Tetragonal U2W from first principles

This crystal was modelled from U2Mo (I4/mmm) by replacing Mo by W.

Method
r2SCAN: meta-GGA DFT (our DFT code), gave the structure
HSE06: hybrid DFT (our DFT code), relaxed for itself
PBEsol: plane-wave DFT (our DFT code), relaxed for itself

Computing times, on virtual CPUs of a shared Intel Xeon server
Method | k-points | One run
r2SCAN (our DFT code) | 12×12×12 | 2 min on 1 CPU
r2SCAN (VASP) | 12×12×12 | not given
PBEsol (our DFT code) | 12×12×12 | 73 s on 1 CPU
r2SCAN+SOC (our DFT code) | 12×12×12 | 5.1 min on 1 CPU
HSE03 (our DFT code) | 10×10×10 | 2.4 min on 12 CPUs
HSE06 (our DFT code) | 10×10×10 | 3 min on 12 CPUs
One run is the wall time to compute the 3-atom cell from scratch, at fixed geometry with those k-points, plus any analysis of its bands, orbitals and charges, which differs between methods.

Spin-orbit coupling is strong in a 5f shell, and a method leaves it out unless its name or settings say otherwise. Spin-orbit coupling splits 5f bands by about 1 eV, so the gaps, masses and densities of states of a method without it are rough. The Fermi velocity is from interpolated bands, which at times puts it 10 to 20% too low. HSE06 tends to make a metal's bands too wide and its moments too large, so a GGA is often nearer to measurement. The density of states is a broadened average over interpolated bands, and can be 20% or more from the value at the Fermi level itself.

Structure
Tetragonal, I4/mmm (No. 139), with a = 3.423 Å, c = 9.667 Å
W 2a (0, 0, 0)
U 4e (0, 0, 0.319)

Properties
Formation energy (eV/atom): r2SCAN gives 0.248, HSE06 gives 0.244, PBEsol gives 0.229
Volume per atom (Å³): r2SCAN gives 18.88, HSE06 gives 18.55, PBEsol gives 18.45
Density of states at E_F (states/eV per atom): r2SCAN gives 2.11, HSE06 gives 1.49, PBEsol gives 2.24
Highest phonon at Γ (cm⁻¹): PBEsol gives 157
Mean Fermi velocity (10⁵ m/s): r2SCAN gives 2.4, HSE06 gives 3.2, PBEsol gives 2.3

It has no band gap in r2SCAN, and the states at the Fermi level are mainly U f. It has none in HSE03 or HSE06 either. The machine-learned potential MACE-MPA-0 disagrees on the highest TO phonon at Γ, giving 113 cm⁻¹.

Stability
At 0 K, PBEsol finds almost no stiffness against one strain. In r2SCAN it is unstable against its elements.